Relaxed structures: Mg3TaIr4

One point defect at a time was put into Mg3TaIr4: Mg vacancy (site 1 of 3); Ta vacancy; Mg-on-Ta antisite. The perfect cell has 32 atoms. Its lattice was held, and the atoms relaxed.

A neutral Mg vacancy (site 1 of 3) in Mg3TaIr4 (P4/mmm), 32-atom cell, relaxed in r2SCAN (VASP):
{"group": "I4/mmm", "cell": {"a": 8.777, "c": 12.457}, "sites": [["Ir", "16n", 0, 0.2469, 0.1253], ["Ir", "16n", 0, 0.2492, 0.3741], ["Mg", "2b", 0, 0, 0.5], ["Mg", "4c", 0, 0.5, 0], ["Mg", "4d", 0, 0.5, 0.25], ["Mg", "4e", 0, 0, 0.2484], ["Mg", "8h", 0.2478, 0.2478, 0], ["Ta", "8f", 0.25, 0.25, 0.25]]}

A neutral Mg vacancy (site 1 of 3) in Mg3TaIr4 (P4/mmm), 32-atom cell, relaxed in PBEsol (VASP):
{"group": "I4/mmm", "cell": {"a": 8.749, "c": 12.435}, "sites": [["Ir", "16n", 0, 0.2461, 0.1253], ["Ir", "16n", 0, 0.2493, 0.3738], ["Mg", "2b", 0, 0, 0.5], ["Mg", "4c", 0, 0.5, 0], ["Mg", "4d", 0, 0.5, 0.25], ["Mg", "4e", 0, 0, 0.2488], ["Mg", "8h", 0.248, 0.248, 0], ["Ta", "8f", 0.25, 0.25, 0.25]]}

A neutral Ta vacancy in Mg3TaIr4 (P4/mmm), 32-atom cell, relaxed in r2SCAN (VASP):
{"group": "I4/mmm", "cell": {"a": 8.777, "c": 12.457}, "sites": [["Ir", "16n", 0, 0.2477, 0.1228], ["Ir", "16n", 0, 0.2508, 0.3776], ["Mg", "4d", 0, 0.5, 0.25], ["Mg", "4e", 0, 0, 0.2556], ["Mg", "8f", 0.25, 0.25, 0.25], ["Mg", "8h", 0.2457, 0.2457, 0.5], ["Ta", "2a", 0, 0, 0], ["Ta", "4c", 0, 0.5, 0]]}

A neutral Ta vacancy in Mg3TaIr4 (P4/mmm), 32-atom cell, relaxed in PBEsol (VASP):
{"group": "I4/mmm", "cell": {"a": 8.749, "c": 12.435}, "sites": [["Ir", "16n", 0, 0.2477, 0.1227], ["Ir", "16n", 0, 0.2503, 0.3783], ["Mg", "4d", 0, 0.5, 0.25], ["Mg", "4e", 0, 0, 0.2555], ["Mg", "8f", 0.25, 0.25, 0.25], ["Mg", "8h", 0.2463, 0.2463, 0.5], ["Ta", "2a", 0, 0, 0], ["Ta", "4c", 0, 0.5, 0]]}

A neutral Mg-on-Ta antisite in Mg3TaIr4 (P4/mmm), 32-atom cell, relaxed in r2SCAN (VASP):
{"group": "I4/mmm", "cell": {"a": 8.777, "c": 12.457}, "sites": [["Ir", "16n", 0, 0.2485, 0.1233], ["Ir", "16n", 0, 0.2541, 0.3753], ["Mg", "2b", 0, 0, 0.5], ["Mg", "4d", 0, 0.5, 0.25], ["Mg", "4e", 0, 0, 0.2539], ["Mg", "8f", 0.25, 0.25, 0.25], ["Mg", "8h", 0.247, 0.247, 0.5], ["Ta", "2a", 0, 0, 0], ["Ta", "4c", 0, 0.5, 0]]}

A neutral Mg-on-Ta antisite in Mg3TaIr4 (P4/mmm), 32-atom cell, relaxed in PBEsol (VASP):
{"group": "I4/mmm", "cell": {"a": 8.749, "c": 12.435}, "sites": [["Ir", "16n", 0, 0.2485, 0.1231], ["Ir", "16n", 0, 0.2544, 0.3756], ["Mg", "2b", 0, 0, 0.5], ["Mg", "4d", 0, 0.5, 0.25], ["Mg", "4e", 0, 0, 0.2539], ["Mg", "8f", 0.25, 0.25, 0.25], ["Mg", "8h", 0.2472, 0.2472, 0.5], ["Ta", "2a", 0, 0, 0], ["Ta", "4c", 0, 0.5, 0]]}
